Crystal record: In7As3Bi4 (R3m)

In7As3Bi4 was built from Al7As3Sb4 (R3m; itself made from AlSb by substitution) by replacing Sb by Bi, then replacing Al by In.

Structure relaxed by r2SCAN in the program VASP. Relaxed separately: PBEsol (VASP) and the machine-learned potential PET-OMAD-S.

Computing times, on virtual CPUs of a shared Intel Xeon server
Method | k-points | One run
r2SCAN (VASP) | 6×6×6 | 4.1 min on 16 CPUs
PBEsol (VASP) | 6×6×6 | 4.4 min on 8 CPUs
HSE06 (VASP) | 4×4×4 | 2.1 h on 16 CPUs
PET-OMAD-S | n/a | under 1 s on 1 CPU
One run is the wall time to compute the 14-atom cell from scratch, at fixed geometry with those k-points, plus any analysis of its bands, orbitals and charges, which differs between methods. Semilocal runs correct the energies, forces and stresses of HSE06 (VASP) for a coarse k-mesh, and a single run's time leaves them out.

The crystal is trigonal (R3m). Its primitive cell in POSCAR format:
In7As3Bi4
1.0
4.5788 0 0
-2.2894 -3.9653 0
0 2.6436 -26.2356
In As Bi
7 3 4
Direct
0.0033 0.0066 0.0099
0.7211 0.4421 0.1632
0.4309 0.8617 0.2926
0.1405 0.2811 0.4216
0.8503 0.7006 0.5509
0.5679 0.1358 0.7037
0.2856 0.5712 0.8569
0.3969 0.7939 0.1908
0.1068 0.2136 0.3204
0.8168 0.6335 0.4503
0.6838 0.3676 0.0513
0.5311 0.0623 0.5934
0.2487 0.4974 0.7461
0.9663 0.9326 0.8989

Formation energy (eV/atom): r2SCAN gives −0.164, PBEsol gives −0.007, PET-OMAD-S gives −0.016
Volume per atom (Å³): r2SCAN gives 34.02, PBEsol gives 33.55, PET-OMAD-S gives 33.55
Bulk modulus (GPa): PET-OMAD-S gives 41

It has no band gap in r2SCAN.

At 0 K, PET-OMAD-S finds no imaginary vibration in a supercell of 56 atoms.